Relaxed structures: Pt3Te4

In Pt3Te4, one Pt atom in 21 (next to 6 Te) was replaced by Y or Lu. All runs used one cell of 49 atoms, in which the atoms and the lattice relaxed.

Pt3Te4 (R-3m), relaxed in HSE06:
{"group": "R-3m", "cell": {"a": 4.002, "c": 36.061}, "sites": [["Pt", "3a", 0, 0, 0], ["Pt", "6c", 0, 0, 0.1467], ["Te", "6c", 0, 0, 0.2956], ["Te", "6c", 0, 0, 0.4468]]}

Pt3Te4 (R-3m), relaxed in HSE12s:
{"group": "R-3m", "cell": {"a": 3.998, "c": 36.045}, "sites": [["Pt", "3a", 0, 0, 0], ["Pt", "6c", 0, 0, 0.1467], ["Te", "6c", 0, 0, 0.2957], ["Te", "6c", 0, 0, 0.4469]]}

Y substituting for Pt (next to 6 Te) in Pt3Te4 (R-3m), 1 in 21, relaxed in r2SCAN:
{"group": "R-3", "cell": {"a": 10.607, "c": 38.305}, "sites": [["Pt", "6c", 0, 0, 0.1471], ["Pt", "18f", 0.0455, 0.2355, 0.6667], ["Pt", "18f", 0.0475, 0.2382, 0.8142], ["Pt", "18f", 0.0481, 0.2382, 0.5194], ["Te", "6c", 0, 0, 0.2971], ["Te", "6c", 0, 0, 0.4486], ["Te", "18f", 0.0465, 0.2376, 0.3696], ["Te", "18f", 0.0473, 0.2385, 0.1153], ["Te", "18f", 0.0487, 0.2377, 0.2171], ["Te", "18f", 0.0527, 0.2624, 0.9587], ["Y", "3a", 0, 0, 0]]}

Y substituting for Pt (next to 6 Te) in Pt3Te4 (R-3m), 1 in 21, relaxed in PBEsol:
{"group": "R-3", "cell": {"a": 10.584, "c": 35.987}, "sites": [["Pt", "6c", 0, 0, 0.1465], ["Pt", "18f", 0.0463, 0.2362, 0.6666], ["Pt", "18f", 0.0473, 0.2378, 0.52], ["Pt", "18f", 0.0474, 0.238, 0.8138], ["Te", "6c", 0, 0, 0.2949], ["Te", "6c", 0, 0, 0.4461], ["Te", "18f", 0.047, 0.2382, 0.3717], ["Te", "18f", 0.0475, 0.2392, 0.1129], ["Te", "18f", 0.049, 0.2371, 0.2198], ["Te", "18f", 0.0519, 0.2608, 0.957], ["Y", "3a", 0, 0, 0]]}

Y substituting for Pt (next to 6 Te) in Pt3Te4 (R-3m), 1 in 21, relaxed in HSE06:
{"group": "R-3", "cell": {"a": 10.61, "c": 37.331}, "sites": [["Pt", "6c", 0, 0, 0.1472], ["Pt", "18f", 0.0449, 0.8102, 0.6667], ["Pt", "18f", 0.0474, 0.8092, 0.8142], ["Pt", "18f", 0.0483, 0.8101, 0.5194], ["Te", "6c", 0, 0, 0.2965], ["Te", "6c", 0, 0, 0.4483], ["Te", "18f", 0.0464, 0.8087, 0.37], ["Te", "18f", 0.0473, 0.8089, 0.1151], ["Te", "18f", 0.0487, 0.8109, 0.2173], ["Te", "18f", 0.0527, 0.7893, 0.9585], ["Y", "3a", 0, 0, 0]]}

Y substituting for Pt (next to 6 Te) in Pt3Te4 (R-3m), 1 in 21, relaxed in HSE12s:
{"group": "R-3", "cell": {"a": 10.602, "c": 37.298}, "sites": [["Pt", "6c", 0, 0, 0.1472], ["Pt", "18f", 0.0447, 0.2345, 0.6667], ["Pt", "18f", 0.0474, 0.2382, 0.8143], ["Pt", "18f", 0.0483, 0.2382, 0.5194], ["Te", "6c", 0, 0, 0.2966], ["Te", "6c", 0, 0, 0.4485], ["Te", "18f", 0.0463, 0.2376, 0.3699], ["Te", "18f", 0.0473, 0.2384, 0.1153], ["Te", "18f", 0.0487, 0.2378, 0.2171], ["Te", "18f", 0.0528, 0.2638, 0.9586], ["Y", "3a", 0, 0, 0]]}

Lu substituting for Pt (next to 6 Te) in Pt3Te4 (R-3m), 1 in 21, relaxed in r2SCAN:
{"group": "R-3", "cell": {"a": 10.605, "c": 38.102}, "sites": [["Lu", "3a", 0, 0, 0], ["Pt", "6c", 0, 0, 0.1471], ["Pt", "18f", 0.0458, 0.8101, 0.6667], ["Pt", "18f", 0.0475, 0.8093, 0.8141], ["Pt", "18f", 0.048, 0.8098, 0.5195], ["Te", "6c", 0, 0, 0.2969], ["Te", "6c", 0, 0, 0.4484], ["Te", "18f", 0.0467, 0.809, 0.3697], ["Te", "18f", 0.0473, 0.8089, 0.1151], ["Te", "18f", 0.0485, 0.8108, 0.2175], ["Te", "18f", 0.0517, 0.7934, 0.9592]]}

Lu substituting for Pt (next to 6 Te) in Pt3Te4 (R-3m), 1 in 21, relaxed in PBEsol:
{"group": "R-3", "cell": {"a": 10.579, "c": 35.884}, "sites": [["Lu", "3a", 0, 0, 0], ["Pt", "6c", 0, 0, 0.1465], ["Pt", "18f", 0.0465, 0.8102, 0.6667], ["Pt", "18f", 0.0473, 0.8094, 0.8137], ["Pt", "18f", 0.0474, 0.8095, 0.5201], ["Te", "6c", 0, 0, 0.2948], ["Te", "6c", 0, 0, 0.4459], ["Te", "18f", 0.0472, 0.8089, 0.3718], ["Te", "18f", 0.0475, 0.8084, 0.1128], ["Te", "18f", 0.0487, 0.8115, 0.22], ["Te", "18f", 0.051, 0.7939, 0.9576]]}

Lu substituting for Pt (next to 6 Te) in Pt3Te4 (R-3m), 1 in 21, relaxed in HSE06:
{"group": "R-3", "cell": {"a": 10.607, "c": 37.175}, "sites": [["Lu", "3a", 0, 0, 0], ["Pt", "6c", 0, 0, 0.1472], ["Pt", "18f", 0.0452, 0.235, 0.6667], ["Pt", "18f", 0.0473, 0.2382, 0.8141], ["Pt", "18f", 0.0482, 0.2382, 0.5195], ["Te", "6c", 0, 0, 0.2963], ["Te", "6c", 0, 0, 0.4481], ["Te", "18f", 0.0465, 0.2377, 0.3701], ["Te", "18f", 0.0473, 0.2383, 0.1149], ["Te", "18f", 0.0485, 0.2377, 0.2176], ["Te", "18f", 0.052, 0.2603, 0.9589]]}

Lu substituting for Pt (next to 6 Te) in Pt3Te4 (R-3m), 1 in 21, relaxed in HSE12s:
{"group": "R-3", "cell": {"a": 10.599, "c": 37.152}, "sites": [["Lu", "3a", 0, 0, 0], ["Pt", "6c", 0, 0, 0.1472], ["Pt", "18f", 0.045, 0.2347, 0.6667], ["Pt", "18f", 0.0473, 0.2381, 0.8142], ["Pt", "18f", 0.0483, 0.2381, 0.5194], ["Te", "6c", 0, 0, 0.2964], ["Te", "6c", 0, 0, 0.4483], ["Te", "18f", 0.0464, 0.2377, 0.37], ["Te", "18f", 0.0473, 0.2383, 0.1151], ["Te", "18f", 0.0486, 0.2378, 0.2174], ["Te", "18f", 0.0521, 0.2608, 0.959]]}
